Relaxed structures: BeHg6Te7

One point defect at a time was put into BeHg6Te7: Te vacancy (site 1 of 3); Te vacancy (site 2 of 3); Be interstitial. The perfect cell has 28 atoms. Its lattice was held, and the atoms relaxed.

A neutral Te vacancy (site 1 of 3) in BeHg6Te7 (R3), 28-atom cell, relaxed in PBEsol:
27
Lattice="0 -6.8777 -7.3546 5.9563 -3.4389 7.3546 -5.9563 -3.4389 7.3546" pbc="T T T"
Te 0.021 -6.648 -3.551
Hg -3.716 -9.661 -1.187
Be -0.082 -6.911 -1.13
Te -0.974 -9.081 -0.378
Te 2.263 -6.6 -0.378
Te -1.625 -5.125 -0.371
Hg -0.545 -9.789 2.257
Hg 2.683 -6.307 2.419
Hg -1.816 -4.687 2.378
Hg 3.495 -10.766 2.737
Hg 1.435 -1.923 2.791
Te 0.72 -4.545 3.54
Te 1.654 -8.753 3.567
Hg -3.35 -7.028 3.667
Hg 5.057 -5.949 5.997
Hg -1.574 -11.92 6.21
Hg 1.553 -9.058 6.375
Hg 0.714 -4.396 6.367
Hg -2.724 -7.458 6.698
Te 3.358 -4.044 7.243
Te -4.389 -5.329 7.275
Te -0.076 -6.913 7.442
Te 0.716 -11.339 7.666
Be -0.146 -6.952 9.918
Te -0.649 -9.241 10.581
Te 2.166 -6.409 10.714
Te -1.653 -5.192 10.743

A neutral Te vacancy (site 2 of 3) in BeHg6Te7 (R3), 28-atom cell, relaxed in PBEsol:
{"group": "R3", "cell": {"a": 11.913, "c": 22.064}, "sites": [["Be", "3a", 0, 0, 0.3173], ["Be", "3a", 0, 0, 0.784], ["Hg", "9b", 0.0014, 0.1455, 0.1195], ["Hg", "9b", 0.0623, 0.8351, 0.939], ["Hg", "9b", 0.0748, 0.8165, 0.4539], ["Hg", "9b", 0.1467, 0.4182, 0.2913], ["Te", "3a", 0, 0, 0.6706], ["Te", "9b", 0.0275, 0.8166, 0.3249], ["Te", "9b", 0.0619, 0.8361, 0.8136], ["Te", "9b", 0.148, 0.4096, 0.1619], ["Te", "9b", 0.1548, 0.4246, 0.6639]]}

A neutral Be interstitial in BeHg6Te7 (R3), 28-atom cell, relaxed in PBEsol:
29
Lattice="0 -6.8777 -7.3546 5.9563 -3.4389 7.3546 -5.9563 -3.4389 7.3546" pbc="T T T"
Te -0.021 -6.822 -3.517
Hg -3.353 -9.534 -1.26
Hg 4.286 -8.727 -1.286
Be 0.237 -6.893 -1.058
Te -0.739 -9.048 -0.366
Te 2.546 -6.687 -0.319
Te -0.303 -4.841 0.153
Hg -0.857 -9.441 2.397
Hg 2.378 -6.431 2.492
Hg -5.238 -7.796 2.562
Hg 1.603 -1.957 2.649
Hg -1.839 -5.005 2.661
Hg 3.3 -10.797 3.005
Te 4.998 -5.684 3.366
Te -2.64 -7.525 3.542
Te 0.755 -4.44 3.657
Te 1.46 -8.806 3.84
Hg 5.152 -5.785 6.142
Be 0.922 -8.84 6.239
Hg -2.855 -7.406 6.381
Hg 0.819 -4.543 6.433
Hg 2.988 -8.399 6.958
Te 0.714 -11.105 7.082
Te -4.226 -5.106 7.209
Te -0.228 -7.026 7.363
Te 3.363 -4.07 7.467
Be -0.146 -6.984 9.827
Te -1.584 -5.175 10.631
Te 2.162 -6.52 10.651
